Relaxed structures: Ta3Mo2Cr3N4

One point defect at a time was put into Ta3Mo2Cr3N4: Mo-on-Cr antisite (14-fold site); Mo vacancy (site 1 of 2); Ta vacancy (site 3 of 3). The perfect cell has 48 atoms. Its lattice was held, and the atoms relaxed.

Ta3Mo2Cr3N4 (P4mm), spin-polarized, relaxed in r2SCAN:
{"group": "P4mm", "cell": {"a": 3.016, "c": 15.057}, "sites": [["Cr", "1a", 0, 0, 0.6179], ["Cr", "1a", 0, 0, 0.8319], ["Cr", "1b", 0.5, 0.5, 0.212], ["Mo", "1a", 0, 0, 0.1205], ["Mo", "1b", 0.5, 0.5, 0.7091], ["N", "1a", 0, 0, 0.4797], ["N", "1a", 0, 0, 0.9736], ["N", "1b", 0.5, 0.5, 0.3499], ["N", "1b", 0.5, 0.5, 0.8456], ["Ta", "1a", 0, 0, 0.3261], ["Ta", "1b", 0.5, 0.5, 0.5029], ["Ta", "1b", 0.5, 0.5, 0.9909]]}

Ta3Mo2Cr3N4 (P4mm), spin-polarized, relaxed in PBEsol:
{"group": "P4mm", "cell": {"a": 3.002, "c": 14.885}, "sites": [["Cr", "1a", 0, 0, 0.6182], ["Cr", "1a", 0, 0, 0.8313], ["Cr", "1b", 0.5, 0.5, 0.2123], ["Mo", "1a", 0, 0, 0.1199], ["Mo", "1b", 0.5, 0.5, 0.7105], ["N", "1a", 0, 0, 0.4808], ["N", "1a", 0, 0, 0.9729], ["N", "1b", 0.5, 0.5, 0.3492], ["N", "1b", 0.5, 0.5, 0.8452], ["Ta", "1a", 0, 0, 0.3278], ["Ta", "1b", 0.5, 0.5, 0.5022], ["Ta", "1b", 0.5, 0.5, 0.9898]]}

Ta3Mo2Cr3N4 (P4mm), spin-polarized, relaxed in r2SCAN+rVV10:
{"group": "P4mm", "cell": {"a": 3.01, "c": 15.013}, "sites": [["Cr", "1a", 0, 0, 0.6179], ["Cr", "1a", 0, 0, 0.8318], ["Cr", "1b", 0.5, 0.5, 0.2121], ["Mo", "1a", 0, 0, 0.1205], ["Mo", "1b", 0.5, 0.5, 0.7091], ["N", "1a", 0, 0, 0.4796], ["N", "1a", 0, 0, 0.9733], ["N", "1b", 0.5, 0.5, 0.3501], ["N", "1b", 0.5, 0.5, 0.8457], ["Ta", "1a", 0, 0, 0.3263], ["Ta", "1b", 0.5, 0.5, 0.5028], ["Ta", "1b", 0.5, 0.5, 0.991]]}

A neutral Mo-on-Cr antisite (14-fold site) in Ta3Mo2Cr3N4 (P4mm), 48-atom cell, spin-polarized, relaxed in r2SCAN:
{"group": "I4mm", "cell": {"a": 6.032, "c": 30.113}, "sites": [["Cr", "2a", 0, 0, 0.1436], ["Cr", "4b", 0, 0.5, 0.144], ["Cr", "8c", 0.2498, 0.2498, 0.8344], ["Cr", "8c", 0.2499, 0.2499, 0.9408], ["Mo", "2a", 0, 0, 0.3955], ["Mo", "2a", 0, 0, 0.6445], ["Mo", "2a", 0, 0, 0.8954], ["Mo", "4b", 0, 0.5, 0.3955], ["Mo", "8c", 0.246, 0.246, 0.1907], ["N", "2a", 0, 0, 0.0746], ["N", "2a", 0, 0, 0.3276], ["N", "2a", 0, 0, 0.5727], ["N", "2a", 0, 0, 0.8274], ["N", "4b", 0, 0.5, 0.0746], ["N", "4b", 0, 0.5, 0.3275], ["N", "8c", 0.2496, 0.2496, 0.0097], ["N", "8c", 0.2496, 0.2496, 0.7639], ["Ta", "2a", 0, 0, 0.2556], ["Ta", "2a", 0, 0, 0.4981], ["Ta", "2a", 0, 0, 0.7546], ["Ta", "2a", 0, 0, 0.998], ["Ta", "4b", 0, 0.5, 0.2553], ["Ta", "4b", 0, 0.5, 0.4983], ["Ta", "8c", 0.2485, 0.2485, 0.086]]}

A neutral Mo-on-Cr antisite (14-fold site) in Ta3Mo2Cr3N4 (P4mm), 48-atom cell, spin-polarized, relaxed in PBEsol:
{"group": "I4mm", "cell": {"a": 6.005, "c": 29.77}, "sites": [["Cr", "2a", 0, 0, 0.1435], ["Cr", "4b", 0, 0.5, 0.1439], ["Cr", "8c", 0.2498, 0.2498, 0.8347], ["Cr", "8c", 0.2498, 0.2498, 0.9407], ["Mo", "2a", 0, 0, 0.3949], ["Mo", "2a", 0, 0, 0.6445], ["Mo", "2a", 0, 0, 0.8947], ["Mo", "4b", 0, 0.5, 0.3949], ["Mo", "8c", 0.2459, 0.2459, 0.191], ["N", "2a", 0, 0, 0.075], ["N", "2a", 0, 0, 0.3278], ["N", "2a", 0, 0, 0.5728], ["N", "2a", 0, 0, 0.8275], ["N", "4b", 0, 0.5, 0.075], ["N", "4b", 0, 0.5, 0.3277], ["N", "8c", 0.2496, 0.2496, 0.7642], ["N", "8c", 0.2498, 0.2498, 0.0091], ["Ta", "2a", 0, 0, 0.2562], ["Ta", "2a", 0, 0, 0.4982], ["Ta", "2a", 0, 0, 0.7551], ["Ta", "2a", 0, 0, 0.9983], ["Ta", "4b", 0, 0.5, 0.2558], ["Ta", "4b", 0, 0.5, 0.4986], ["Ta", "8c", 0.2487, 0.2487, 0.0852]]}

A neutral Mo-on-Cr antisite (14-fold site) in Ta3Mo2Cr3N4 (P4mm), 48-atom cell, spin-polarized, relaxed in r2SCAN+rVV10:
{"group": "I4mm", "cell": {"a": 6.021, "c": 30.025}, "sites": [["Cr", "2a", 0, 0, 0.1436], ["Cr", "4b", 0, 0.5, 0.144], ["Cr", "8c", 0.2498, 0.2498, 0.8345], ["Cr", "8c", 0.2499, 0.2499, 0.9408], ["Mo", "2a", 0, 0, 0.3955], ["Mo", "2a", 0, 0, 0.6445], ["Mo", "2a", 0, 0, 0.8954], ["Mo", "4b", 0, 0.5, 0.3955], ["Mo", "8c", 0.246, 0.246, 0.1907], ["N", "2a", 0, 0, 0.0745], ["N", "2a", 0, 0, 0.3275], ["N", "2a", 0, 0, 0.5726], ["N", "2a", 0, 0, 0.8273], ["N", "4b", 0, 0.5, 0.0745], ["N", "4b", 0, 0.5, 0.3275], ["N", "8c", 0.2496, 0.2496, 0.764], ["N", "8c", 0.2496, 0.2496, 0.0097], ["Ta", "2a", 0, 0, 0.2555], ["Ta", "2a", 0, 0, 0.4981], ["Ta", "2a", 0, 0, 0.7546], ["Ta", "2a", 0, 0, 0.998], ["Ta", "4b", 0, 0.5, 0.2552], ["Ta", "4b", 0, 0.5, 0.4983], ["Ta", "8c", 0.2485, 0.2485, 0.0859]]}

A neutral Mo vacancy (site 1 of 2) in Ta3Mo2Cr3N4 (P4mm), 48-atom cell, spin-polarized, relaxed in r2SCAN (doubtful):
{"group": "I4mm", "cell": {"a": 6.032, "c": 30.113}, "sites": [["Cr", "2a", 0, 0, 0.0825], ["Cr", "2a", 0, 0, 0.1909], ["Cr", "2a", 0, 0, 0.5822], ["Cr", "2a", 0, 0, 0.691], ["Cr", "4b", 0, 0.5, 0.0833], ["Cr", "4b", 0, 0.5, 0.191], ["Cr", "8c", 0.2473, 0.2473, 0.3955], ["Mo", "2a", 0, 0, 0.9398], ["Mo", "4b", 0, 0.5, 0.4398], ["Mo", "8c", 0.2498, 0.2498, 0.6451], ["N", "2a", 0, 0, 0.0131], ["N", "2a", 0, 0, 0.2602], ["N", "2a", 0, 0, 0.5135], ["N", "2a", 0, 0, 0.7603], ["N", "4b", 0, 0.5, 0.013], ["N", "4b", 0, 0.5, 0.2603], ["N", "8c", 0.2499, 0.2499, 0.0768], ["N", "8c", 0.25, 0.25, 0.8256], ["Ta", "2a", 0, 0, 0.3373], ["Ta", "2a", 0, 0, 0.838], ["Ta", "4b", 0, 0.5, 0.338], ["Ta", "8c", 0.2462, 0.2462, 0.5033], ["Ta", "8c", 0.25, 0.25, 0.7489]]}

A neutral Mo vacancy (site 1 of 2) in Ta3Mo2Cr3N4 (P4mm), 48-atom cell, spin-polarized, relaxed in PBEsol:
{"group": "I4mm", "cell": {"a": 6.005, "c": 29.77}, "sites": [["Cr", "2a", 0, 0, 0.083], ["Cr", "2a", 0, 0, 0.191], ["Cr", "2a", 0, 0, 0.5824], ["Cr", "2a", 0, 0, 0.6907], ["Cr", "4b", 0, 0.5, 0.0839], ["Cr", "4b", 0, 0.5, 0.1909], ["Cr", "8c", 0.2467, 0.2467, 0.3955], ["Mo", "2a", 0, 0, 0.9396], ["Mo", "4b", 0, 0.5, 0.4394], ["Mo", "8c", 0.25, 0.25, 0.6444], ["N", "2a", 0, 0, 0.0131], ["N", "2a", 0, 0, 0.2601], ["N", "2a", 0, 0, 0.5133], ["N", "2a", 0, 0, 0.7598], ["N", "4b", 0, 0.5, 0.0127], ["N", "4b", 0, 0.5, 0.2598], ["N", "8c", 0.2498, 0.2498, 0.0768], ["N", "8c", 0.25, 0.25, 0.8265], ["Ta", "2a", 0, 0, 0.3369], ["Ta", "2a", 0, 0, 0.8374], ["Ta", "4b", 0, 0.5, 0.3371], ["Ta", "8c", 0.2465, 0.2465, 0.5039], ["Ta", "8c", 0.2499, 0.2499, 0.7493]]}

A neutral Mo vacancy (site 1 of 2) in Ta3Mo2Cr3N4 (P4mm), 48-atom cell, spin-polarized, relaxed in r2SCAN+rVV10:
{"group": "I4mm", "cell": {"a": 6.021, "c": 30.025}, "sites": [["Cr", "2a", 0, 0, 0.0825], ["Cr", "2a", 0, 0, 0.1909], ["Cr", "2a", 0, 0, 0.5822], ["Cr", "2a", 0, 0, 0.691], ["Cr", "4b", 0, 0.5, 0.0835], ["Cr", "4b", 0, 0.5, 0.191], ["Cr", "8c", 0.2471, 0.2471, 0.3955], ["Mo", "2a", 0, 0, 0.9397], ["Mo", "4b", 0, 0.5, 0.4398], ["Mo", "8c", 0.2497, 0.2497, 0.6451], ["N", "2a", 0, 0, 0.0131], ["N", "2a", 0, 0, 0.2603], ["N", "2a", 0, 0, 0.5134], ["N", "2a", 0, 0, 0.7604], ["N", "4b", 0, 0.5, 0.0132], ["N", "4b", 0, 0.5, 0.2604], ["N", "8c", 0.2499, 0.2499, 0.0767], ["N", "8c", 0.25, 0.25, 0.8255], ["Ta", "2a", 0, 0, 0.3373], ["Ta", "2a", 0, 0, 0.8379], ["Ta", "4b", 0, 0.5, 0.338], ["Ta", "8c", 0.2462, 0.2462, 0.5031], ["Ta", "8c", 0.2499, 0.2499, 0.7489]]}

A neutral Ta vacancy (site 3 of 3) in Ta3Mo2Cr3N4 (P4mm), 48-atom cell, spin-polarized, relaxed in r2SCAN (doubtful):
{"group": "I4mm", "cell": {"a": 6.032, "c": 30.113}, "sites": [["Cr", "2a", 0, 0, 0.1443], ["Cr", "2a", 0, 0, 0.646], ["Cr", "4b", 0, 0.5, 0.145], ["Cr", "8c", 0.2447, 0.2447, 0.33], ["Cr", "8c", 0.2491, 0.2491, 0.9411], ["Mo", "2a", 0, 0, 0.3966], ["Mo", "2a", 0, 0, 0.8945], ["Mo", "4b", 0, 0.5, 0.395], ["Mo", "8c", 0.2447, 0.2447, 0.1909], ["N", "2a", 0, 0, 0.0752], ["N", "2a", 0, 0, 0.331], ["N", "2a", 0, 0, 0.576], ["N", "2a", 0, 0, 0.827], ["N", "4b", 0, 0.5, 0.0756], ["N", "4b", 0, 0.5, 0.3272], ["N", "8c", 0.2439, 0.2439, 0.7623], ["N", "8c", 0.2499, 0.2499, 0.5104], ["Ta", "2a", 0, 0, 0.4991], ["Ta", "2a", 0, 0, 0.7519], ["Ta", "2a", 0, 0, 0.999], ["Ta", "4b", 0, 0.5, 0.2553], ["Ta", "4b", 0, 0.5, 0.4989], ["Ta", "8c", 0.2495, 0.2495, 0.5878]]}

A neutral Ta vacancy (site 3 of 3) in Ta3Mo2Cr3N4 (P4mm), 48-atom cell, spin-polarized, relaxed in PBEsol:
{"group": "I4mm", "cell": {"a": 6.005, "c": 29.77}, "sites": [["Cr", "2a", 0, 0, 0.1443], ["Cr", "2a", 0, 0, 0.6461], ["Cr", "4b", 0, 0.5, 0.1451], ["Cr", "8c", 0.2423, 0.2423, 0.3303], ["Cr", "8c", 0.2489, 0.2489, 0.9409], ["Mo", "2a", 0, 0, 0.3954], ["Mo", "2a", 0, 0, 0.8935], ["Mo", "4b", 0, 0.5, 0.3945], ["Mo", "8c", 0.2448, 0.2448, 0.1913], ["N", "2a", 0, 0, 0.0755], ["N", "2a", 0, 0, 0.3293], ["N", "2a", 0, 0, 0.5765], ["N", "2a", 0, 0, 0.8267], ["N", "4b", 0, 0.5, 0.0761], ["N", "4b", 0, 0.5, 0.3277], ["N", "8c", 0.2469, 0.2469, 0.7624], ["N", "8c", 0.2499, 0.2499, 0.5099], ["Ta", "2a", 0, 0, 0.4992], ["Ta", "2a", 0, 0, 0.7531], ["Ta", "2a", 0, 0, 0.9992], ["Ta", "4b", 0, 0.5, 0.2571], ["Ta", "4b", 0, 0.5, 0.4991], ["Ta", "8c", 0.2494, 0.2494, 0.587]]}

A neutral Ta vacancy (site 3 of 3) in Ta3Mo2Cr3N4 (P4mm), 48-atom cell, spin-polarized, relaxed in r2SCAN+rVV10 (doubtful):
{"group": "I4mm", "cell": {"a": 6.021, "c": 30.025}, "sites": [["Cr", "2a", 0, 0, 0.1443], ["Cr", "2a", 0, 0, 0.646], ["Cr", "4b", 0, 0.5, 0.145], ["Cr", "8c", 0.2446, 0.2446, 0.3301], ["Cr", "8c", 0.2491, 0.2491, 0.9411], ["Mo", "2a", 0, 0, 0.3965], ["Mo", "2a", 0, 0, 0.8945], ["Mo", "4b", 0, 0.5, 0.395], ["Mo", "8c", 0.2447, 0.2447, 0.1909], ["N", "2a", 0, 0, 0.0751], ["N", "2a", 0, 0, 0.3307], ["N", "2a", 0, 0, 0.5759], ["N", "2a", 0, 0, 0.827], ["N", "4b", 0, 0.5, 0.0755], ["N", "4b", 0, 0.5, 0.3272], ["N", "8c", 0.2443, 0.2443, 0.7624], ["N", "8c", 0.2499, 0.2499, 0.5105], ["Ta", "2a", 0, 0, 0.4991], ["Ta", "2a", 0, 0, 0.752], ["Ta", "2a", 0, 0, 0.999], ["Ta", "4b", 0, 0.5, 0.2553], ["Ta", "4b", 0, 0.5, 0.4989], ["Ta", "8c", 0.2494, 0.2494, 0.5877]]}
